Magnetic moments of TbNi9Si2 (I41/amd)

The starting structure is that of NdCo9Si2 (I41/amd), with Nd replaced by Tb, and Co replaced by Ni.

VASP relaxed the atoms and the lattice in PBE, with PBE PAW potentials (Si, Ni_pv, Tb_3), a 520 eV cutoff, Gaussian smearing of 0.1 eV and 5×5×5 k-points along the computed cell's own vectors. The spins are collinear and spin–orbit coupling is left out, so no moment has an orbital part. An atom's moment is the part within a sphere round it, so the atoms' moments needn't add up to the cell's.

Computing times, on virtual CPUs of a shared server
Method | k-points | Work | Runs | Total CPU time
PBE (VASP) | 5×5×5 | 1 cell of 24 atoms, relaxed | 2 | 2.1 h
A total includes any relaxation, mostly from another method's geometry, and further runs for band edges, spin states, other properties or references, whose cells and meshes can differ.

The 4f electrons of Tb are frozen in the core, as in Tb³⁺, so no computed moment includes theirs. By Hund's rules the free ion has 9 μB, from spin and orbit together, and a crystal's field can lower that. The PBE formation energy is against the pure elements, each relaxed by the same method, and has no fitted corrections. In a test on known compounds, such values lay typically 0.05 eV per atom from measured enthalpies, and over 0.18 in one case of ten. It doesn't show whether the crystal is stable against other compounds.

The crystal is tetragonal (I41/amd). Its 24-atom cell in POSCAR format:
TbNi9Si2
1.0
-4.8772 4.8772 3.0766
4.8772 -4.8772 3.0766
4.8772 4.8772 -3.0766
Si Ni Tb
4 18 2
Direct
0.875 0.625 0.25
0.375 0.125 0.75
0.375 0.625 0.25
0.375 0.625 0.75
0.5 0.5 0
0.25 0.75 0.5
0.9368 0.7634 0.5791
0.9368 0.3577 0.1733
0.5134 0.1868 0.0791
0.5134 0.4343 0.3267
0.1843 0.7634 0.8267
0.1843 0.3577 0.4209
0.1077 0.1868 0.6733
0.1077 0.4343 0.9209
0.8132 0.4866 0.9209
0.8132 0.8923 0.3267
0.2366 0.0632 0.4209
0.2366 0.8157 0.1733
0.5657 0.4866 0.6733
0.5657 0.8923 0.0791
0.6423 0.0632 0.8267
0.6423 0.8157 0.5791
0.75 0.25 0.5
0 0 0

Spin moments in μB, without the 4f electrons of Tb, in the same order of atoms:
PBE: 0.00 0.00 0.00 0.00 0.00 0.00 0.00 0.00 0.00 0.00 0.00 0.00 0.00 0.00 0.00 0.00 0.00 0.00 0.00 0.00 0.00 0.00 0.00 0.00

Property | Method and value
Net spin moment of the 24-atom cell, without the 4f electrons of Tb | PBE gives 0.00 μB
Formation energy | PBE gives −0.484 eV/atom
Volume | PBE gives 12.20 Å³ per atom

In PBE the state given has no atom with a moment of 0.1 μB or more, and no gap or one of under 0.1 eV. Its spins started with sizes of 1.5 μB on Ni. The crystal was relaxed from a start with parallel spins. No antiparallel start was tried, and one might keep its moments. The relaxation kept the symmetry of the atoms and their starting spins. Any distortions of under 0.02 Å were then averaged out.